Relaxed structures: Hf3CN2

In Hf3CN2, every Hf atom was replaced by Ti or Zr. Each began in the structure of Hf3CN2, and the atoms and the lattice relaxed within its symmetry.

Hf3CN2 (I4/mmm), relaxed in PBEsol (VASP):
{"group": "I4/mmm", "cell": {"a": 3.198, "c": 13.636}, "sites": [["C", "2b", 0, 0, 0.5], ["Hf", "2a", 0, 0, 0], ["Hf", "4e", 0, 0, 0.3358], ["N", "4e", 0, 0, 0.1689]]}

Ti3CN2 (I4/mmm), relaxed in PBEsol (VASP):
{"group": "I4/mmm", "cell": {"a": 2.989, "c": 12.751}, "sites": [["C", "2b", 0, 0, 0.5], ["N", "4e", 0, 0, 0.1677], ["Ti", "2a", 0, 0, 0], ["Ti", "4e", 0, 0, 0.3354]]}

Zr3CN2 (I4/mmm), relaxed in PBEsol (VASP):
{"group": "I4/mmm", "cell": {"a": 3.245, "c": 13.827}, "sites": [["C", "2b", 0, 0, 0.5], ["N", "4e", 0, 0, 0.1683], ["Zr", "2a", 0, 0, 0], ["Zr", "4e", 0, 0, 0.3353]]}

Ti3CN2 (I4/mmm), held on the lattice of Hf3CN2, relaxed in PBEsol (VASP):
{"group": "I4/mmm", "cell": {"a": 3.198, "c": 13.636}, "sites": [["C", "2b", 0, 0, 0.5], ["N", "4e", 0, 0, 0.1642], ["Ti", "2a", 0, 0, 0], ["Ti", "4e", 0, 0, 0.3415]]}
